Relaxed structures: Sn3Pb3Si2

Biaxial strain was applied to Sn3Pb3Si2 in the (0001) plane. Positive strain is tensile. The atoms and the rest of the lattice relaxed, so that the only stress is the imposed one.

Sn3Pb3Si2 (P3m1), relaxed in MS1 (VASP):
{"group": "P3m1", "cell": {"a": 4.512, "c": 15.011}, "sites": [["Pb", "1a", 0, 0, 0.1149], ["Pb", "1a", 0, 0, 0.5768], ["Pb", "1c", "2/3", "1/3", 0.8457], ["Si", "1b", "1/3", "2/3", 0.1727], ["Si", "1b", "1/3", "2/3", 0.3311], ["Sn", "1a", 0, 0, 0.3837], ["Sn", "1a", 0, 0, 0.9221], ["Sn", "1c", "2/3", "1/3", 0.6529]]}

Sn3Pb3Si2 (P3m1), -0.5% biaxial strain in the (0001) plane, relaxed in r2SCAN (our DFT code):
{"group": "P3m1", "cell": {"a": 4.499, "c": 15.09}, "sites": [["Pb", "1a", 0, 0, 0.1154], ["Pb", "1a", 0, 0, 0.5761], ["Pb", "1c", "2/3", "1/3", 0.8454], ["Si", "1b", "1/3", "2/3", 0.1732], ["Si", "1b", "1/3", "2/3", 0.3311], ["Sn", "1a", 0, 0, 0.3832], ["Sn", "1a", 0, 0, 0.9225], ["Sn", "1c", "2/3", "1/3", 0.653]]}

Sn3Pb3Si2 (P3m1), -0.5% biaxial strain in the (0001) plane, relaxed in PBEsol (our DFT code):
{"group": "P3m1", "cell": {"a": 4.475, "c": 15.04}, "sites": [["Pb", "1a", 0, 0, 0.1162], ["Pb", "1a", 0, 0, 0.575], ["Pb", "1c", "2/3", "1/3", 0.8453], ["Si", "1b", "1/3", "2/3", 0.1732], ["Si", "1b", "1/3", "2/3", 0.3313], ["Sn", "1a", 0, 0, 0.3823], ["Sn", "1a", 0, 0, 0.9237], ["Sn", "1c", "2/3", "1/3", 0.6531]]}

Sn3Pb3Si2 (P3m1), -0.5% biaxial strain in the (0001) plane, relaxed in MS1 (VASP):
{"group": "P3m1", "cell": {"a": 4.489, "c": 15.078}, "sites": [["Pb", "1a", 0, 0, 0.1144], ["Pb", "1a", 0, 0, 0.5764], ["Pb", "1c", "2/3", "1/3", 0.8452], ["Si", "1b", "1/3", "2/3", 0.1732], ["Si", "1b", "1/3", "2/3", 0.3308], ["Sn", "1a", 0, 0, 0.3843], ["Sn", "1a", 0, 0, 0.9224], ["Sn", "1c", "2/3", "1/3", 0.6533]]}

Sn3Pb3Si2 (P3m1), -0.5% biaxial strain in the (0001) plane, relaxed in HSE06 (our DFT code):
{"group": "P3m1", "cell": {"a": 4.492, "c": 15.004}, "sites": [["Pb", "1a", 0, 0, 0.1146], ["Pb", "1a", 0, 0, 0.5774], ["Pb", "1c", "2/3", "1/3", 0.8457], ["Si", "1b", "1/3", "2/3", 0.1724], ["Si", "1b", "1/3", "2/3", 0.3316], ["Sn", "1a", 0, 0, 0.3842], ["Sn", "1a", 0, 0, 0.9213], ["Sn", "1c", "2/3", "1/3", 0.6528]]}

Sn3Pb3Si2 (P3m1), +0.5% biaxial strain in the (0001) plane, relaxed in r2SCAN (our DFT code):
{"group": "P3m1", "cell": {"a": 4.544, "c": 14.992}, "sites": [["Pb", "1a", 0, 0, 0.116], ["Pb", "1a", 0, 0, 0.5769], ["Pb", "1c", "2/3", "1/3", 0.8462], ["Si", "1b", "1/3", "2/3", 0.1725], ["Si", "1b", "1/3", "2/3", 0.3318], ["Sn", "1a", 0, 0, 0.3826], ["Sn", "1a", 0, 0, 0.9218], ["Sn", "1c", "2/3", "1/3", 0.6523]]}

Sn3Pb3Si2 (P3m1), +0.5% biaxial strain in the (0001) plane, relaxed in PBEsol (our DFT code):
{"group": "P3m1", "cell": {"a": 4.52, "c": 14.928}, "sites": [["Pb", "1a", 0, 0, 0.1169], ["Pb", "1a", 0, 0, 0.5759], ["Pb", "1c", "2/3", "1/3", 0.8461], ["Si", "1b", "1/3", "2/3", 0.1725], ["Si", "1b", "1/3", "2/3", 0.332], ["Sn", "1a", 0, 0, 0.3816], ["Sn", "1a", 0, 0, 0.9227], ["Sn", "1c", "2/3", "1/3", 0.6523]]}

Sn3Pb3Si2 (P3m1), +0.5% biaxial strain in the (0001) plane, relaxed in MS1 (VASP):
{"group": "P3m1", "cell": {"a": 4.534, "c": 14.944}, "sites": [["Pb", "1a", 0, 0, 0.1154], ["Pb", "1a", 0, 0, 0.5772], ["Pb", "1c", "2/3", "1/3", 0.8462], ["Si", "1b", "1/3", "2/3", 0.1724], ["Si", "1b", "1/3", "2/3", 0.3316], ["Sn", "1a", 0, 0, 0.3832], ["Sn", "1a", 0, 0, 0.9217], ["Sn", "1c", "2/3", "1/3", 0.6524]]}

Sn3Pb3Si2 (P3m1), +0.5% biaxial strain in the (0001) plane, relaxed in HSE06 (our DFT code):
{"group": "P3m1", "cell": {"a": 4.537, "c": 14.938}, "sites": [["Pb", "1a", 0, 0, 0.1146], ["Pb", "1a", 0, 0, 0.5785], ["Pb", "1c", "2/3", "1/3", 0.8464], ["Si", "1b", "1/3", "2/3", 0.1719], ["Si", "1b", "1/3", "2/3", 0.332], ["Sn", "1a", 0, 0, 0.3842], ["Sn", "1a", 0, 0, 0.9202], ["Sn", "1c", "2/3", "1/3", 0.6522]]}

Sn3Pb3Si2 (P3m1), +1% biaxial strain in the (0001) plane, relaxed in r2SCAN (our DFT code):
{"group": "P3m1", "cell": {"a": 4.567, "c": 14.953}, "sites": [["Pb", "1a", 0, 0, 0.1162], ["Pb", "1a", 0, 0, 0.5773], ["Pb", "1c", "2/3", "1/3", 0.8465], ["Si", "1b", "1/3", "2/3", 0.1722], ["Si", "1b", "1/3", "2/3", 0.332], ["Sn", "1a", 0, 0, 0.3825], ["Sn", "1a", 0, 0, 0.9213], ["Sn", "1c", "2/3", "1/3", 0.6519]]}

Sn3Pb3Si2 (P3m1), +1% biaxial strain in the (0001) plane, relaxed in PBEsol (our DFT code):
{"group": "P3m1", "cell": {"a": 4.542, "c": 14.883}, "sites": [["Pb", "1a", 0, 0, 0.1172], ["Pb", "1a", 0, 0, 0.5763], ["Pb", "1c", "2/3", "1/3", 0.8465], ["Si", "1b", "1/3", "2/3", 0.1721], ["Si", "1b", "1/3", "2/3", 0.3323], ["Sn", "1a", 0, 0, 0.3813], ["Sn", "1a", 0, 0, 0.9223], ["Sn", "1c", "2/3", "1/3", 0.6519]]}

Sn3Pb3Si2 (P3m1), +1% biaxial strain in the (0001) plane, relaxed in MS1 (VASP):
{"group": "P3m1", "cell": {"a": 4.556, "c": 14.888}, "sites": [["Pb", "1a", 0, 0, 0.1158], ["Pb", "1a", 0, 0, 0.5776], ["Pb", "1c", "2/3", "1/3", 0.8466], ["Si", "1b", "1/3", "2/3", 0.1721], ["Si", "1b", "1/3", "2/3", 0.332], ["Sn", "1a", 0, 0, 0.3829], ["Sn", "1a", 0, 0, 0.9211], ["Sn", "1c", "2/3", "1/3", 0.6519]]}

Sn3Pb3Si2 (P3m1), +1% biaxial strain in the (0001) plane, relaxed in HSE06 (our DFT code):
{"group": "P3m1", "cell": {"a": 4.559, "c": 14.908}, "sites": [["Pb", "1a", 0, 0, 0.1146], ["Pb", "1a", 0, 0, 0.579], ["Pb", "1c", "2/3", "1/3", 0.8467], ["Si", "1b", "1/3", "2/3", 0.1716], ["Si", "1b", "1/3", "2/3", 0.3321], ["Sn", "1a", 0, 0, 0.3842], ["Sn", "1a", 0, 0, 0.9198], ["Sn", "1c", "2/3", "1/3", 0.6519]]}

Sn3Pb3Si2 (P3m1), +1% biaxial strain in the (0001) plane, relaxed in LDA (CP2K):
{"group": "P3m1", "cell": {"a": 4.448, "c": 14.515}, "sites": [["Pb", "1a", 0, 0, 0.1137], ["Pb", "1a", 0, 0, 0.5796], ["Pb", "1c", "2/3", "1/3", 0.8467], ["Si", "1b", "1/3", "2/3", 0.1701], ["Si", "1b", "1/3", "2/3", 0.3331], ["Sn", "1a", 0, 0, 0.3851], ["Sn", "1a", 0, 0, 0.9195], ["Sn", "1c", "2/3", "1/3", 0.6522]]}

Sn3Pb3Si2 (P3m1), +1% biaxial strain in the (0001) plane, other dimensions held, relaxed in r2SCAN (our DFT code):
{"group": "P3m1", "cell": {"a": 4.567, "c": 15.037}, "sites": [["Pb", "1a", 0, 0, 0.1161], ["Pb", "1a", 0, 0, 0.5771], ["Pb", "1c", "2/3", "1/3", 0.8463], ["Si", "1b", "1/3", "2/3", 0.1725], ["Si", "1b", "1/3", "2/3", 0.3317], ["Sn", "1a", 0, 0, 0.3826], ["Sn", "1a", 0, 0, 0.9216], ["Sn", "1c", "2/3", "1/3", 0.6521]]}

Sn3Pb3Si2 (P3m1), +1% biaxial strain in the (0001) plane, other dimensions held, relaxed in PBEsol (our DFT code):
{"group": "P3m1", "cell": {"a": 4.542, "c": 14.981}, "sites": [["Pb", "1a", 0, 0, 0.117], ["Pb", "1a", 0, 0, 0.5761], ["Pb", "1c", "2/3", "1/3", 0.8462], ["Si", "1b", "1/3", "2/3", 0.1725], ["Si", "1b", "1/3", "2/3", 0.3319], ["Sn", "1a", 0, 0, 0.3816], ["Sn", "1a", 0, 0, 0.9226], ["Sn", "1c", "2/3", "1/3", 0.6521]]}

Sn3Pb3Si2 (P3m1), +1% biaxial strain in the (0001) plane, other dimensions held, relaxed in MS1 (VASP):
{"group": "P3m1", "cell": {"a": 4.556, "c": 15.016}, "sites": [["Pb", "1a", 0, 0, 0.1155], ["Pb", "1a", 0, 0, 0.5772], ["Pb", "1c", "2/3", "1/3", 0.8464], ["Si", "1b", "1/3", "2/3", 0.1724], ["Si", "1b", "1/3", "2/3", 0.3313], ["Sn", "1a", 0, 0, 0.383], ["Sn", "1a", 0, 0, 0.9218], ["Sn", "1c", "2/3", "1/3", 0.6524]]}

Sn3Pb3Si2 (P3m1), +1% biaxial strain in the (0001) plane, other dimensions held, relaxed in HSE06 (our DFT code):
{"group": "P3m1", "cell": {"a": 4.559, "c": 14.971}, "sites": [["Pb", "1a", 0, 0, 0.1146], ["Pb", "1a", 0, 0, 0.5788], ["Pb", "1c", "2/3", "1/3", 0.8466], ["Si", "1b", "1/3", "2/3", 0.1719], ["Si", "1b", "1/3", "2/3", 0.3319], ["Sn", "1a", 0, 0, 0.3842], ["Sn", "1a", 0, 0, 0.92], ["Sn", "1c", "2/3", "1/3", 0.652]]}
